Relaxed structures: MgNiH2

In strained MgNiH2, one Mg atom in 8 was replaced by Mn or Cd. All runs used one cell of 32 atoms, in which the atoms and the lattice normal to the strained plane relaxed.

Mn substituting for Mg in MgNiH2 (P4/mmm), under +1% of biaxial strain in the (001) plane (on the ordered crystal's own axes), 1 in 8, spin-polarized, relaxed in PBEsol (VASP):
{"group": "I4/mmm", "cell": {"a": 6.569, "c": 12.254}, "sites": [["H", "16n", 0, 0.2401, 0.1107], ["H", "16n", 0, 0.2527, 0.3721], ["Mg", "2b", 0, 0, 0.5], ["Mg", "4c", 0, 0.5, 0], ["Mg", "4d", 0, 0.5, 0.25], ["Mg", "4e", 0, 0, 0.2463], ["Mn", "2a", 0, 0, 0], ["Ni", "16m", 0.2497, 0.2497, 0.379]]}

Cd substituting for Mg in MgNiH2 (P4/mmm), under +1% of biaxial strain in the (001) plane (on the ordered crystal's own axes), 1 in 8, relaxed in PBEsol (VASP):
{"group": "I4/mmm", "cell": {"a": 6.569, "c": 12.739}, "sites": [["Cd", "2a", 0, 0, 0], ["H", "16n", 0, 0.2485, 0.3767], ["H", "16n", 0, 0.2591, 0.1436], ["Mg", "2b", 0, 0, 0.5], ["Mg", "4c", 0, 0.5, 0], ["Mg", "4d", 0, 0.5, 0.25], ["Mg", "4e", 0, 0, 0.2521], ["Ni", "16m", 0.2479, 0.2479, 0.1245]]}
